Relaxed structures: YSc4N5

Films of YSc4N5 with (001) faces were cut to different thicknesses. Each has the bulk's composition, and bare surfaces. The in-plane lattice was held at the bulk's, and all atoms relaxed.

The (001) surface of YSc4N5 (I4/m), 4.6 Å film, relaxed in r2SCAN (VASP):
20
Lattice="7.2576 0 0 0 7.2576 0 0 0 15.2833" pbc="T T F"
Y 3.629 3.629 6.329
N 0 0 6.623
Sc 5.11 0.683 6.611
N 2.875 1.398 6.561
Sc 0.683 2.148 6.611
N 5.86 2.875 6.561
N 1.398 4.383 6.561
Sc 6.575 5.11 6.611
N 4.383 5.86 6.561
Sc 2.148 6.575 6.611
N 5.027 0.754 8.723
Sc 2.946 1.481 8.673
N 0.754 2.231 8.723
Sc 5.776 2.946 8.673
N 3.629 3.629 8.66
Sc 1.481 4.311 8.673
N 6.503 5.027 8.723
Sc 4.311 5.776 8.673
N 2.231 6.503 8.723
Y 0 0 8.954

The (001) surface of YSc4N5 (I4/m), 4.6 Å film, relaxed in PBEsol (Quantum ESPRESSO):
20
Lattice="7.1894 0 0 0 7.1894 0 0 0 15.2833" pbc="T T F"
Y 3.595 3.595 6.337
N 0 0 6.635
Sc 5.062 0.678 6.621
N 2.847 1.384 6.572
Sc 0.678 2.127 6.621
N 5.806 2.847 6.572
N 1.384 4.342 6.572
Sc 6.511 5.062 6.621
N 4.342 5.806 6.572
Sc 2.127 6.511 6.621
N 3.595 3.595 8.648
N 4.978 0.748 8.711
Sc 2.916 1.468 8.662
N 0.748 2.211 8.711
Sc 5.722 2.916 8.662
Sc 1.468 4.273 8.662
N 6.442 4.978 8.711
Sc 4.273 5.722 8.662
N 2.211 6.442 8.711
Y 0 0 8.947

The (001) surface of YSc4N5 (I4/m), 6.8 Å film, relaxed in r2SCAN (VASP):
30
Lattice="7.2576 0 0 0 7.2576 0 0 0 17.5665" pbc="T T F"
Y 3.629 3.629 6.398
N 0 0 6.49
Sc 5.073 0.686 6.584
N 2.887 1.39 6.562
Sc 0.686 2.184 6.584
N 5.867 2.887 6.562
N 1.39 4.371 6.562
Sc 6.572 5.073 6.584
N 4.371 5.867 6.562
Sc 2.184 6.572 6.584
Y 0 0 8.783
N 5.028 0.745 8.783
Sc 2.922 1.472 8.783
N 0.745 2.229 8.783
Sc 5.785 2.922 8.783
N 3.629 3.629 8.783
Sc 1.472 4.336 8.783
N 6.513 5.028 8.783
Sc 4.336 5.785 8.783
N 2.229 6.513 8.783
Sc 5.073 0.686 10.982
N 2.887 1.39 11.004
Sc 0.686 2.184 10.982
N 5.867 2.887 11.004
N 1.39 4.371 11.004
Sc 6.572 5.073 10.982
N 4.371 5.867 11.004
Sc 2.184 6.572 10.982
N 0 0 11.076
Y 3.629 3.629 11.168

The (001) surface of YSc4N5 (I4/m), 6.8 Å film, relaxed in PBEsol (Quantum ESPRESSO):
30
Lattice="7.1894 0 0 0 7.1894 0 0 0 17.5665" pbc="T T F"
Y 3.595 3.595 6.421
N 0 0 6.507
Sc 5.026 0.683 6.608
N 2.86 1.376 6.586
Sc 0.683 2.164 6.608
N 5.814 2.86 6.586
N 1.376 4.33 6.586
Sc 6.507 5.026 6.608
N 4.33 5.814 6.586
Sc 2.164 6.507 6.608
Y 0 0 8.783
N 4.98 0.739 8.783
Sc 2.891 1.458 8.783
N 0.739 2.21 8.783
Sc 5.731 2.891 8.783
N 3.595 3.595 8.783
Sc 1.458 4.298 8.783
N 6.451 4.98 8.783
Sc 4.298 5.731 8.783
N 2.21 6.451 8.783
Sc 5.026 0.683 10.959
N 2.86 1.376 10.981
Sc 0.683 2.164 10.959
N 5.814 2.86 10.981
N 1.376 4.33 10.981
Sc 6.507 5.026 10.959
N 4.33 5.814 10.981
Sc 2.164 6.507 10.959
N 0 0 11.059
Y 3.595 3.595 11.145

The (001) surface of YSc4N5 (I4/m), 9.1 Å film, relaxed in r2SCAN (VASP):
40
Lattice="7.2576 0 0 0 7.2576 0 0 0 19.8498" pbc="T T F"
Y 3.629 3.629 6.368
N 0 0 6.505
Sc 5.085 0.689 6.58
N 2.879 1.389 6.557
Sc 0.689 2.173 6.58
N 5.868 2.879 6.557
N 1.389 4.378 6.557
Sc 6.569 5.085 6.58
N 4.378 5.868 6.557
Sc 2.173 6.569 6.58
N 3.629 3.629 8.702
Y 0 0 8.821
N 5.026 0.746 8.767
Sc 2.919 1.448 8.753
N 0.746 2.232 8.767
Sc 5.81 2.919 8.753
Sc 1.448 4.339 8.753
N 6.512 5.026 8.767
Sc 4.339 5.81 8.753
N 2.232 6.512 8.767
Y 3.629 3.629 11.028
N 0 0 11.148
Sc 5.077 0.71 11.097
N 2.883 1.397 11.083
Sc 0.71 2.181 11.097
N 5.861 2.883 11.083
N 1.397 4.374 11.083
Sc 6.548 5.077 11.097
N 4.374 5.861 11.083
Sc 2.181 6.548 11.097
N 5.018 0.749 13.293
Sc 2.94 1.456 13.27
N 0.749 2.239 13.293
Sc 5.801 2.94 13.27
N 3.629 3.629 13.345
Sc 1.456 4.317 13.27
N 6.508 5.018 13.293
Sc 4.317 5.801 13.27
N 2.239 6.508 13.293
Y 0 0 13.482

The (001) surface of YSc4N5 (I4/m), 9.1 Å film, relaxed in PBEsol (Quantum ESPRESSO):
40
Lattice="7.1894 0 0 0 7.1894 0 0 0 19.8498" pbc="T T F"
Y 3.595 3.595 6.395
N 0 0 6.535
Sc 5.037 0.685 6.614
N 2.852 1.375 6.59
Sc 0.685 2.152 6.614
N 5.814 2.852 6.59
N 1.375 4.337 6.59
Sc 6.504 5.037 6.614
N 4.337 5.814 6.59
Sc 2.152 6.504 6.614
N 3.595 3.595 8.708
Y 0 0 8.835
N 4.977 0.739 8.777
Sc 2.889 1.435 8.765
N 0.739 2.213 8.777
Sc 5.755 2.889 8.765
Sc 1.435 4.3 8.765
N 6.45 4.977 8.777
Sc 4.3 5.755 8.765
N 2.213 6.45 8.777
Y 3.595 3.595 11.015
N 0 0 11.142
Sc 5.029 0.706 11.084
N 2.855 1.382 11.072
Sc 0.706 2.16 11.084
N 5.807 2.855 11.072
N 1.382 4.334 11.072
Sc 6.484 5.029 11.084
N 4.334 5.807 11.072
Sc 2.16 6.484 11.084
Sc 2.91 1.443 13.236
Sc 5.747 2.91 13.236
Sc 1.443 4.28 13.236
Sc 4.28 5.747 13.236
N 4.97 0.743 13.26
N 0.743 2.22 13.26
N 3.595 3.595 13.315
N 6.447 4.97 13.26
N 2.22 6.447 13.26
Y 0 0 13.454
